Relaxed structures: CdTe

One point defect at a time was put into CdTe: Cd vacancy; Te interstitial; Cd interstitial. The perfect cell has 36 atoms. Its lattice was held, and the atoms relaxed.

A neutral Cd vacancy in CdTe (P63mc), 36-atom cell, relaxed in r2SCAN:
{"group": "R3m", "cell": {"a": 13.895, "c": 22.787}, "sites": [["Cd", "3a", 0, 0, 0.6112], ["Cd", "3a", 0, 0, 0.9456], ["Cd", "9b", 0.1057, 0.2115, 0.4436], ["Cd", "9b", 0.1099, 0.5549, 0.7816], ["Cd", "9b", 0.1102, 0.5551, 0.4448], ["Cd", "18c", 0.0034, 0.3296, 0.277], ["Te", "3a", 0, 0, 0.0701], ["Te", "3a", 0, 0, 0.3918], ["Te", "3a", 0, 0, 0.7364], ["Te", "9b", 0.1037, 0.2073, 0.2384], ["Te", "9b", 0.1103, 0.5552, 0.5699], ["Te", "9b", 0.1108, 0.5554, 0.2359], ["Te", "18c", 0.0012, 0.3345, 0.0696]]}

A neutral Cd vacancy in CdTe (P63mc), 36-atom cell, relaxed in PBEsol:
{"group": "R3m", "cell": {"a": 13.749, "c": 22.547}, "sites": [["Cd", "3a", 0, 0, 0.611], ["Cd", "3a", 0, 0, 0.9455], ["Cd", "9b", 0.1053, 0.2106, 0.4434], ["Cd", "9b", 0.1099, 0.555, 0.4448], ["Cd", "9b", 0.1102, 0.5551, 0.7826], ["Cd", "18c", 0.0041, 0.3419, 0.9434], ["Te", "3a", 0, 0, 0.0701], ["Te", "3a", 0, 0, 0.3892], ["Te", "3a", 0, 0, 0.7362], ["Te", "9b", 0.1009, 0.2017, 0.2396], ["Te", "9b", 0.1099, 0.555, 0.5699], ["Te", "9b", 0.1106, 0.5553, 0.2357], ["Te", "18c", 0.0017, 0.3346, 0.0695]]}

A neutral Te interstitial in CdTe (P63mc), 36-atom cell, relaxed in r2SCAN:
37
Lattice="6.9475 -4.0111 7.5958 0 -8.0223 -7.5958 6.9475 4.0111 -7.5958" pbc="T T T"
Te 6.913 -1.393 -12.373
Te 9.229 -5.347 -12.251
Te 5.615 -3.652 -9.182
Te 2.299 -6.612 -8.555
Te 7.132 1.621 -8.559
Te 6.97 -6.818 -8.519
Te 11.53 -6.615 -8.487
Te 9.228 -2.575 -8.43
Cd 9.165 -5.291 -7.589
Cd 7.032 -0.979 -7.459
Cd 4.605 -5.535 -7.423
Te 4.609 2.328 -4.996
Te 9.266 -5.458 -4.752
Te 6.905 -9.4 -4.652
Te 2.24 -1.417 -4.666
Te 6.963 -1.434 -4.704
Te 11.552 -1.362 -4.678
Te 4.579 -5.383 -4.645
Cd 11.564 -7.018 -4.201
Cd 6.931 -6.704 -3.77
Cd 9.28 -2.796 -3.771
Cd 4.606 -2.674 -3.769
Cd 6.931 1.24 -3.765
Cd 2.232 -6.696 -3.663
Te 11.462 -5.166 -1.217
Te 9.14 -2.553 -0.962
Te 6.919 -6.66 -0.932
Te 4.607 -2.684 -0.912
Cd 11.575 -1.344 -0.204
Cd 6.935 -9.326 0.005
Cd 4.624 -5.351 0.077
Cd 6.855 -1.378 0.136
Cd 2.453 -1.17 0.121
Cd 9.059 -5.23 0.158
Cd 9.239 -2.74 3.806
Cd 6.87 -6.79 3.851
Cd 4.578 -2.702 3.885

A neutral Te interstitial in CdTe (P63mc), 36-atom cell, relaxed in PBEsol:
37
Lattice="6.8743 -3.9689 7.5157 0 -7.9377 -7.5157 6.8743 3.9689 -7.5157" pbc="T T T"
Te 6.834 -1.387 -12.235
Te 9.131 -5.289 -12.122
Te 5.626 -3.615 -9.092
Te 2.275 -6.532 -8.469
Te 7.064 1.584 -8.461
Te 6.895 -6.727 -8.431
Te 11.412 -6.548 -8.394
Te 9.121 -2.546 -8.33
Cd 9.078 -5.235 -7.503
Cd 6.912 -0.999 -7.384
Cd 4.55 -5.445 -7.348
Te 4.558 2.297 -4.945
Te 9.17 -5.401 -4.696
Te 6.879 -1.419 -4.651
Te 6.831 -9.296 -4.605
Te 4.522 -5.326 -4.591
Te 2.21 -1.409 -4.613
Te 11.431 -1.344 -4.624
Cd 11.438 -6.953 -4.146
Cd 6.853 -6.628 -3.73
Cd 9.179 -2.762 -3.74
Cd 4.552 -2.65 -3.719
Cd 6.859 1.231 -3.728
Cd 2.206 -6.628 -3.613
Te 11.322 -5.083 -1.279
Te 9.057 -2.54 -0.954
Te 6.842 -6.588 -0.92
Te 4.564 -2.653 -0.896
Cd 11.465 -1.334 -0.207
Cd 6.862 -9.224 0.011
Cd 4.572 -5.294 0.081
Cd 6.794 -1.357 0.13
Cd 2.43 -1.149 0.119
Cd 8.984 -5.199 0.156
Cd 6.788 -6.726 3.818
Cd 4.53 -2.669 3.845
Cd 9.135 -2.714 3.762

A neutral Cd interstitial in CdTe (P63mc), 36-atom cell, relaxed in r2SCAN:
{"group": "R3m", "cell": {"a": 13.895, "c": 22.787}, "sites": [["Cd", "3a", 0, 0, 0.8924], ["Cd", "9b", 0.1102, 0.2203, 0.1666], ["Cd", "9b", 0.1108, 0.2217, 0.5018], ["Cd", "9b", 0.111, 0.5555, 0.4982], ["Cd", "9b", 0.2153, 0.1076, 0.3378], ["Cd", "9b", 0.2208, 0.1104, 0.9994], ["Cd", "9b", 0.2209, 0.4417, 0.3313], ["Te", "9b", 0.1014, 0.5507, 0.6267], ["Te", "9b", 0.1099, 0.2199, 0.2909], ["Te", "9b", 0.1103, 0.5552, 0.2925], ["Te", "9b", 0.2197, 0.4393, 0.4556], ["Te", "9b", 0.2219, 0.111, 0.1241], ["Te", "9b", 0.2221, 0.111, 0.4615]]}

A neutral Cd interstitial in CdTe (P63mc), 36-atom cell, relaxed in PBEsol:
{"group": "R3m", "cell": {"a": 13.749, "c": 22.547}, "sites": [["Cd", "3a", 0, 0, 0.8921], ["Cd", "9b", 0.1095, 0.5548, 0.4981], ["Cd", "9b", 0.1101, 0.2202, 0.1667], ["Cd", "9b", 0.1109, 0.2218, 0.502], ["Cd", "9b", 0.215, 0.1075, 0.3379], ["Cd", "9b", 0.2199, 0.11, 0.9987], ["Cd", "9b", 0.221, 0.442, 0.3317], ["Te", "9b", 0.1012, 0.5506, 0.6262], ["Te", "9b", 0.1101, 0.2202, 0.291], ["Te", "9b", 0.1102, 0.5551, 0.2927], ["Te", "9b", 0.2201, 0.4401, 0.4562], ["Te", "9b", 0.2212, 0.1106, 0.1236], ["Te", "9b", 0.2221, 0.1111, 0.4617]]}
